Relaxed structures: Ta3CN2

A uniaxial stress strained Ta3CN2 along [100]. Positive strain is tensile. Indices refer to the conventional cell of the ordered crystal (C2/m). On the cubic axes of the simpler crystal in which C and N aren't told apart, [100] is of the type <210>. The atoms and the rest of the lattice relaxed, so that the only stress is the imposed one.

Ta3CN2 (C2/m), relaxed in r2SCAN (VASP):
{"group": "C2/m", "cell": {"a": 10.08, "b": 4.374, "c": 6.298, "beta": 109.71}, "sites": [["C", "4i", 0.1712, 0.5, 0.0763], ["N", "4i", 0.0075, 0, 0.7407], ["N", "4i", 0.1526, 0.5, 0.5867], ["Ta", "4i", 0.0063, 0.5, 0.2321], ["Ta", "4i", 0.1704, 0, 0.0905], ["Ta", "4i", 0.1819, 0, 0.5817]]}

Ta3CN2 (C2/m), relaxed in PBEsol (VASP):
{"group": "C2/m", "cell": {"a": 9.952, "b": 4.37, "c": 6.252, "beta": 109.18}, "sites": [["C", "4i", 0.1693, 0.5, 0.079], ["N", "4i", 0.0057, 0, 0.7431], ["N", "4i", 0.1559, 0.5, 0.5855], ["Ta", "4i", 0.0042, 0.5, 0.2352], ["Ta", "4i", 0.1699, 0, 0.0874], ["Ta", "4i", 0.1786, 0, 0.5823]]}

Ta3CN2 (C2/m), -1% uniaxial strain along [100], relaxed in r2SCAN (VASP):
{"group": "C2/m", "cell": {"a": 9.981, "b": 4.383, "c": 6.318, "beta": 109.59}, "sites": [["C", "4i", 0.1701, 0.5, 0.0751], ["N", "4i", 0.0065, 0, 0.7409], ["N", "4i", 0.1533, 0.5, 0.5877], ["Ta", "4i", 0.0071, 0.5, 0.2338], ["Ta", "4i", 0.1708, 0, 0.0893], ["Ta", "4i", 0.1815, 0, 0.5832]]}

Ta3CN2 (C2/m), -1% uniaxial strain along [100], relaxed in PBEsol (VASP):
{"group": "C2/m", "cell": {"a": 9.852, "b": 4.38, "c": 6.27, "beta": 109.05}, "sites": [["C", "4i", 0.1683, 0.5, 0.0785], ["N", "4i", 0.0042, 0, 0.7433], ["N", "4i", 0.1573, 0.5, 0.5865], ["Ta", "4i", 0.0047, 0.5, 0.2368], ["Ta", "4i", 0.1698, 0, 0.0848], ["Ta", "4i", 0.1777, 0, 0.5839]]}

Ta3CN2 (C2/m), -0.5% uniaxial strain along [100], relaxed in r2SCAN (VASP):
{"group": "C2/m", "cell": {"a": 10.031, "b": 4.378, "c": 6.307, "beta": 109.64}, "sites": [["C", "4i", 0.1707, 0.5, 0.0756], ["N", "4i", 0.0071, 0, 0.7407], ["N", "4i", 0.1529, 0.5, 0.5873], ["Ta", "4i", 0.0067, 0.5, 0.233], ["Ta", "4i", 0.1706, 0, 0.0901], ["Ta", "4i", 0.1817, 0, 0.5824]]}

Ta3CN2 (C2/m), -0.5% uniaxial strain along [100], relaxed in PBEsol (VASP):
{"group": "C2/m", "cell": {"a": 9.902, "b": 4.375, "c": 6.262, "beta": 109.12}, "sites": [["C", "4i", 0.1688, 0.5, 0.0786], ["N", "4i", 0.0051, 0, 0.7431], ["N", "4i", 0.1565, 0.5, 0.5862], ["Ta", "4i", 0.0046, 0.5, 0.2361], ["Ta", "4i", 0.1698, 0, 0.0862], ["Ta", "4i", 0.1782, 0, 0.5831]]}

Ta3CN2 (C2/m), +0.5% uniaxial strain along [100], relaxed in r2SCAN (VASP):
{"group": "C2/m", "cell": {"a": 10.132, "b": 4.371, "c": 6.287, "beta": 109.75}, "sites": [["C", "4i", 0.1714, 0.5, 0.0766], ["N", "4i", 0.0079, 0, 0.7406], ["N", "4i", 0.1524, 0.5, 0.5866], ["Ta", "4i", 0.0062, 0.5, 0.2317], ["Ta", "4i", 0.1705, 0, 0.0905], ["Ta", "4i", 0.182, 0, 0.5811]]}

Ta3CN2 (C2/m), +1% uniaxial strain along [100], relaxed in r2SCAN (VASP):
{"group": "C2/m", "cell": {"a": 10.182, "b": 4.367, "c": 6.279, "beta": 109.83}, "sites": [["C", "4i", 0.1715, 0.5, 0.0769], ["N", "4i", 0.0083, 0, 0.7407], ["N", "4i", 0.1521, 0.5, 0.5866], ["Ta", "4i", 0.0065, 0.5, 0.2317], ["Ta", "4i", 0.1711, 0, 0.0903], ["Ta", "4i", 0.1821, 0, 0.5802]]}

Ta3CN2 (C2/m), +1% uniaxial strain along [100], relaxed in PBEsol (VASP):
{"group": "C2/m", "cell": {"a": 10.051, "b": 4.36, "c": 6.236, "beta": 109.36}, "sites": [["C", "4i", 0.1701, 0.5, 0.0783], ["N", "4i", 0.0069, 0, 0.7419], ["N", "4i", 0.155, 0.5, 0.5858], ["Ta", "4i", 0.0047, 0.5, 0.2345], ["Ta", "4i", 0.1695, 0, 0.0886], ["Ta", "4i", 0.1796, 0, 0.5815]]}

Ta3CN2 (C2/m), +1% uniaxial strain along [100], other dimensions held, relaxed in PBEsol (VASP):
{"group": "C2/m", "cell": {"a": 10.051, "b": 4.37, "c": 6.26, "beta": 109.37}, "sites": [["C", "4i", 0.1699, 0.5, 0.0782], ["N", "4i", 0.0067, 0, 0.742], ["N", "4i", 0.1551, 0.5, 0.5857], ["Ta", "4i", 0.0049, 0.5, 0.2344], ["Ta", "4i", 0.1697, 0, 0.0884], ["Ta", "4i", 0.1796, 0, 0.5818]]}
